Relaxed structures: V2Cu

In V2Cu, a fraction x of the V atoms was replaced by Ta. Every composition used one cell of 6 atoms with 4 of these sites, and the atoms and the lattice relaxed.

V2Cu (Fmmm), relaxed in BEEF-vdW (VASP):
{"group": "Fmmm", "cell": {"a": 3.163, "b": 3.922, "c": 12.61}, "sites": [["Cu", "4a", 0, 0, 0], ["V", "8i", 0, 0, 0.3316]]}

TaV3Cu2 (Amm2), relaxed in PBEsol (Quantum ESPRESSO):
{"group": "Amm2", "cell": {"a": 3.241, "b": 3.936, "c": 12.434}, "sites": [["Cu", "2a", 0, 0, 0.0052], ["Cu", "2b", 0.5, 0, 0.5007], ["Ta", "2b", 0.5, 0, 0.8358], ["V", "2a", 0, 0, 0.3305], ["V", "2a", 0, 0, 0.6621], ["V", "2b", 0.5, 0, 0.1657]]}

TaV3Cu2 (Amm2), relaxed in BEEF-vdW (VASP):
{"group": "Amm2", "cell": {"a": 3.275, "b": 4.044, "c": 12.658}, "sites": [["Cu", "2a", 0, 0, 0.0057], ["Cu", "2b", 0.5, 0, 0.5], ["Ta", "2b", 0.5, 0, 0.8349], ["V", "2a", 0, 0, 0.3287], ["V", "2a", 0, 0, 0.6631], ["V", "2b", 0.5, 0, 0.1676]]}

TaVCu (Cmmm), relaxed in PBEsol (Quantum ESPRESSO):
{"group": "Cmmm", "cell": {"a": 4.006, "b": 12.552, "c": 3.346}, "sites": [["Cu", "2a", 0, 0, 0], ["Cu", "2c", 0, 0.5, 0.5], ["Ta", "4i", 0, 0.3371, 0], ["V", "4j", 0, 0.1637, 0.5]]}

TaVCu (Cmmm), relaxed in BEEF-vdW (VASP):
{"group": "Cmmm", "cell": {"a": 4.114, "b": 12.777, "c": 3.379}, "sites": [["Cu", "2a", 0, 0, 0], ["Cu", "2c", 0, 0.5, 0.5], ["Ta", "4i", 0, 0.3355, 0], ["V", "4j", 0, 0.1651, 0.5]]}

Ta3VCu2 (Amm2), relaxed in PBEsol (Quantum ESPRESSO):
{"group": "Amm2", "cell": {"a": 3.456, "b": 4.128, "c": 12.508}, "sites": [["Cu", "2a", 0, 0, 0.0041], ["Cu", "2b", 0.5, 0, 0.5002], ["Ta", "2a", 0, 0, 0.3356], ["Ta", "2a", 0, 0, 0.6585], ["Ta", "2b", 0.5, 0, 0.8393], ["V", "2b", 0.5, 0, 0.1623]]}

Ta3VCu2 (Amm2), relaxed in BEEF-vdW (VASP):
{"group": "Amm2", "cell": {"a": 3.487, "b": 4.229, "c": 12.757}, "sites": [["Cu", "2a", 0, 0, 0.0044], ["Cu", "2b", 0.5, 0, 0.4997], ["Ta", "2a", 0, 0, 0.3338], ["Ta", "2a", 0, 0, 0.6599], ["Ta", "2b", 0.5, 0, 0.8381], ["V", "2b", 0.5, 0, 0.1641]]}

Ta2Cu (Fmmm), relaxed in PBEsol (Quantum ESPRESSO):
{"group": "Fmmm", "cell": {"a": 3.547, "b": 4.209, "c": 12.559}, "sites": [["Cu", "4a", 0, 0, 0], ["Ta", "8i", 0, 0, 0.3404]]}

Ta2Cu (Fmmm), relaxed in BEEF-vdW (VASP):
{"group": "Fmmm", "cell": {"a": 3.583, "b": 4.301, "c": 12.811}, "sites": [["Cu", "4a", 0, 0, 0], ["Ta", "8i", 0, 0, 0.3389]]}
